Relaxed structures: SnGe2N4

One point defect at a time was put into SnGe2N4: Ge vacancy (site 4 of 4); Ge-on-Sn antisite (site 2 of 2). The perfect cell has 28 atoms. Its lattice was held, and the atoms relaxed.

A neutral Ge vacancy (site 4 of 4) in SnGe2N4 (Pm), 28-atom cell, spin-polarized, relaxed in PBE (VASP):
27
Lattice="0 -6.4502 0 4.3401 0 7.3427 -8.2696 3.2251 -0.0001" pbc="T T T"
N -5.419 -3.225 0.222
N -5.165 0 0.34
Ge -5.478 -1.618 1.25
Ge -5.478 1.618 1.25
Ge -2.224 -4.825 1.673
Ge -2.224 -1.625 1.673
N -1.372 0 2.103
N -1.343 -3.225 2.17
N 1.216 -4.831 2.305
N 1.216 -1.619 2.305
N -3.956 -1.73 2.372
N -3.956 1.73 2.372
Ge 0.358 0 2.848
Ge 0.385 -3.225 2.912
Sn -4.258 -1.653 4.423
Sn -4.258 1.653 4.423
N -5.38 0 4.566
N -0.176 0 4.635
N -0.015 -3.225 4.777
N 2.776 0 4.833
N -2.573 -1.649 5.581
N -2.573 1.649 5.581
Ge -1.643 -3.225 5.729
Sn 1.563 -3.225 6.107
Sn 1.069 0 6.258
N 1.902 -4.857 7.199
N 1.902 -1.593 7.199

A neutral Ge-on-Sn antisite (site 2 of 2) in SnGe2N4 (Pm), 28-atom cell, relaxed in PBE (VASP):
28
Lattice="0 -6.4502 0 4.3401 0 7.3427 -8.2696 3.2251 -0.0001" pbc="T T T"
N -5.567 -3.249 0.201
N -5.567 0.023 0.201
Ge -5.578 -1.613 1.21
Ge -5.558 1.613 1.291
Ge -2.268 -1.613 1.723
Ge -2.307 -4.838 1.779
N -4.035 -1.613 2.25
N -1.437 -3.226 2.29
N -1.437 0.001 2.29
N 1.201 -4.838 2.412
N 1.152 -1.613 2.382
N -4.05 1.613 2.435
Ge 0.321 -3.226 2.978
Ge 0.321 0.001 2.978
Sn -4.262 -1.613 4.26
Ge -4.261 1.613 4.307
N -5.199 -3.328 4.727
N -5.199 0.103 4.727
N 0.02 -3.245 4.834
N 0.02 0.02 4.834
N -2.584 1.613 5.214
N -2.506 -1.613 5.332
Ge -1.649 -3.245 5.669
Ge -1.649 0.019 5.669
Sn 1.595 -3.216 6.135
Sn 1.595 -0.009 6.135
N 1.895 -4.838 7.282
N 1.98 -1.613 7.252
